Relaxed structures: Mo4S2Se3Te3

In Mo4S2Se3Te3, every Mo atom was replaced by Ti or Zr. Each began in the structure of Mo4S2Se3Te3, and the atoms and the lattice relaxed within its symmetry.

Mo4S2Se3Te3 (P3m1), relaxed in LDA (CP2K):
{"group": "P3m1", "cell": {"a": 3.321, "c": 26.025}, "sites": [["Mo", "1b", "1/3", "2/3", 0.111], ["Mo", "1b", "1/3", "2/3", 0.6364], ["Mo", "1c", "2/3", "1/3", 0.3888], ["Mo", "1c", "2/3", "1/3", 0.8674], ["S", "1b", "1/3", "2/3", 0.4448], ["S", "1b", "1/3", "2/3", 0.8106], ["Se", "1b", "1/3", "2/3", 0.9309], ["Se", "1c", "2/3", "1/3", 0.0487], ["Se", "1c", "2/3", "1/3", 0.6985], ["Te", "1b", "1/3", "2/3", 0.3157], ["Te", "1c", "2/3", "1/3", 0.1836], ["Te", "1c", "2/3", "1/3", 0.5637]]}

Ti4S2Se3Te3 (P3m1), relaxed in LDA (CP2K):
{"group": "P3m1", "cell": {"a": 3.454, "c": 25.632}, "sites": [["S", "1b", "1/3", "2/3", 0.4432], ["S", "1b", "1/3", "2/3", 0.8124], ["Se", "1b", "1/3", "2/3", 0.9299], ["Se", "1c", "2/3", "1/3", 0.0464], ["Se", "1c", "2/3", "1/3", 0.7], ["Te", "1b", "1/3", "2/3", 0.3168], ["Te", "1c", "2/3", "1/3", 0.1802], ["Te", "1c", "2/3", "1/3", 0.5662], ["Ti", "1b", "1/3", "2/3", 0.1044], ["Ti", "1b", "1/3", "2/3", 0.642], ["Ti", "1c", "2/3", "1/3", 0.3929], ["Ti", "1c", "2/3", "1/3", 0.8655]]}

Zr4S2Se3Te3 (P3m1), relaxed in LDA (CP2K):
{"group": "P3m1", "cell": {"a": 3.681, "c": 25.359}, "sites": [["S", "1b", "1/3", "2/3", 0.445], ["S", "1b", "1/3", "2/3", 0.8098], ["Se", "1b", "1/3", "2/3", 0.9335], ["Se", "1c", "2/3", "1/3", 0.047], ["Se", "1c", "2/3", "1/3", 0.6999], ["Te", "1b", "1/3", "2/3", 0.3132], ["Te", "1c", "2/3", "1/3", 0.1859], ["Te", "1c", "2/3", "1/3", 0.5609], ["Zr", "1b", "1/3", "2/3", 0.1085], ["Zr", "1b", "1/3", "2/3", 0.6383], ["Zr", "1c", "2/3", "1/3", 0.3916], ["Zr", "1c", "2/3", "1/3", 0.8665]]}

Ti4S2Se3Te3 (P3m1), held on the lattice of Mo4S2Se3Te3, relaxed in PBE+D3(BJ) (our DFT code):
{"group": "P3m1", "cell": {"a": 3.324, "c": 25.859}, "sites": [["S", "1b", "1/3", "2/3", 0.445], ["S", "1b", "1/3", "2/3", 0.811], ["Se", "1b", "1/3", "2/3", 0.932], ["Se", "1c", "2/3", "1/3", 0.0452], ["Se", "1c", "2/3", "1/3", 0.7019], ["Te", "1b", "1/3", "2/3", 0.3131], ["Te", "1c", "2/3", "1/3", 0.1848], ["Te", "1c", "2/3", "1/3", 0.562], ["Ti", "1b", "1/3", "2/3", 0.1063], ["Ti", "1b", "1/3", "2/3", 0.6409], ["Ti", "1c", "2/3", "1/3", 0.3911], ["Ti", "1c", "2/3", "1/3", 0.8665]]}

Ti4S2Se3Te3 (P3m1), held on the lattice of Mo4S2Se3Te3, relaxed in LDA (CP2K):
{"group": "P3m1", "cell": {"a": 3.321, "c": 26.023}, "sites": [["S", "1b", "1/3", "2/3", 0.4451], ["S", "1b", "1/3", "2/3", 0.8115], ["Se", "1b", "1/3", "2/3", 0.9299], ["Se", "1c", "2/3", "1/3", 0.0446], ["Se", "1c", "2/3", "1/3", 0.7018], ["Te", "1b", "1/3", "2/3", 0.3158], ["Te", "1c", "2/3", "1/3", 0.1814], ["Te", "1c", "2/3", "1/3", 0.5648], ["Ti", "1b", "1/3", "2/3", 0.1041], ["Ti", "1b", "1/3", "2/3", 0.6424], ["Ti", "1c", "2/3", "1/3", 0.3929], ["Ti", "1c", "2/3", "1/3", 0.8657]]}
